Crystal record: Mg3ZnAl3 (P63/m)

The starting structure is a calculated one from the Alexandria database (agm005966693).

How was it computed?
r2SCAN: meta-GGA DFT (our DFT code), gave the structure
PBEsol: plane-wave DFT (our DFT code), relaxed for itself
PET-MAD-S 1.6: machine-learned potential, relaxed for itself

Computing times, on virtual CPUs of a shared AMD EPYC server
Method | k-points | One run
r2SCAN (our DFT code) | 5×5×7 | 47 s on 1 CPU
r2SCAN (VASP) | 5×5×7 | not given
PBEsol (our DFT code) | 5×5×7 | 28 s on 1 CPU
r2SCAN (our DFT code, second run) | 5×5×7 | 20 s on 1 CPU
HSE06 (our DFT code) | 5×5×7 | 51 s on 6 CPUs
PET-MAD-S 1.6 | n/a | under 1 s on 1 CPU
One run is the wall time to compute the 14-atom cell from scratch, at fixed geometry with those k-points, plus any analysis of its bands, orbitals and charges, which differs between methods.

The density of states is a broadened average over interpolated bands, and can be 20% or more from the value at the Fermi level itself.

Where are the atoms?
data_Mg3ZnAl3
_symmetry_space_group_name_H-M 'P63/m'
_symmetry_Int_Tables_number 176
_cell_length_a 7.869
_cell_length_b 7.869
_cell_length_c 4.726
_cell_angle_alpha 90
_cell_angle_beta 90
_cell_angle_gamma 120
loop_
_atom_site_label
_atom_site_fract_x
_atom_site_fract_y
_atom_site_fract_z
Mg1 0.0962 0.4691 0.25
Al1 0.2304 0.1768 0.25
Zn1 0.6667 0.3333 0.25

What is known of its stability?
At 0 K, PET-MAD-S 1.6 finds no imaginary vibration in a supercell of 28 atoms.

What does the calculation predict?
Property | Method and value
Formation energy (eV/atom) | r2SCAN gives 0.012, PBEsol gives 0.007, PET-MAD-S 1.6 gives 0.014
Volume per atom (Å³) | r2SCAN gives 18.10, PBEsol gives 18.15, PET-MAD-S 1.6 gives 17.96
Bulk modulus (GPa) | PET-MAD-S 1.6 gives 54
Density of states within 0.4 eV of E_F (states/eV per atom) | r2SCAN gives 0.35, PBEsol gives 0.37
Highest phonon at Γ (cm⁻¹) | PBEsol gives 300, PET-MAD-S 1.6 gives 302

It has no band gap in r2SCAN. It has none in HSE06 either. With 6×6×9 k-points in place of 5×5×7, r2SCAN gives a density of states within 0.4 eV of E_F of 0.40 states/eV per atom.